Monoclinic Sr2HfSe4 from first principles

Sr2HfSe4 was built from Ba2HfSe4 (P21/m) by replacing Ba by Sr.

Method
The geometry is from HSE06 (VASP, 520 eV cutoff) under symmetry constraints. Values from r2SCAN (VASP) and the machine-learned potential PET-OMat-S follow a separate relaxation.

Computing times, on virtual CPUs of a shared Intel Xeon server
Method | k-points | One run
HSE06 (VASP) | 2×2×2 | not given
r2SCAN (VASP) | 4×4×3 | not given
GLLB-SC (GPAW) | 4×4×3 | 5.7 min on 2 CPUs
r2SCANh (VASP) | 2×2×2 | not given
PET-OMat-S | n/a | under 1 s on 1 CPU
One run is the wall time to compute the 14-atom cell from scratch, at fixed geometry with those k-points, plus any analysis of its bands, orbitals and charges, which differs between methods. Semilocal runs correct the energies, forces and stresses of HSE06 (VASP) for a coarse k-mesh, and a single run's time leaves them out.

A machine-learned potential finds that this structure, once disturbed, distorts and gains at least 31 meV per atom. The HSE06 k-mesh is coarse, which can put its gap about 0.05 eV off.

Structure
data_Sr2HfSe4
_symmetry_space_group_name_H-M 'P21/m'
_symmetry_Int_Tables_number 11
_cell_length_a 7.273
_cell_length_b 7.275
_cell_length_c 8.615
_cell_angle_alpha 90
_cell_angle_beta 107.76
_cell_angle_gamma 90
loop_
_atom_site_label
_atom_site_fract_x
_atom_site_fract_y
_atom_site_fract_z
Se1 0.4472 0.25 0.6218
Se2 0.4372 0.25 0.0982
Se3 0.0056 0.5057 0.7439
Sr1 0.2091 0.75 0.0507
Sr2 0.7517 0.25 0.4384
Hf1 0.2475 0.25 0.8075

Sr has 6 Se at 3.09 to 3.29 Å; Hf has 4 Se at 2.46 to 2.50 Å.

Properties
Property | Method and value
Band gap (eV) | HSE06 gives 2.96, r2SCAN gives 2.51
Formation energy (eV/atom) | HSE06 gives −1.838, r2SCAN gives −1.916, PET-OMat-S gives −1.652
Volume per atom (Å³) | HSE06 gives 31.00, r2SCAN gives 30.93, PET-OMat-S gives 31.54
Harmonic-mean electron mass (m_e) | HSE06 gives 0.580, r2SCAN gives 0.630
Harmonic-mean hole mass (m_e) | HSE06 gives 1.02

In HSE06 the conduction edge is mainly Hf d and Sr d. GLLB-SC in the program GPAW disagrees on the band gap, giving 3.95 eV.

Stability
At 0 K, PET-OMat-S finds it unstable, with imaginary vibration at the zone centre (down to 38i cm⁻¹).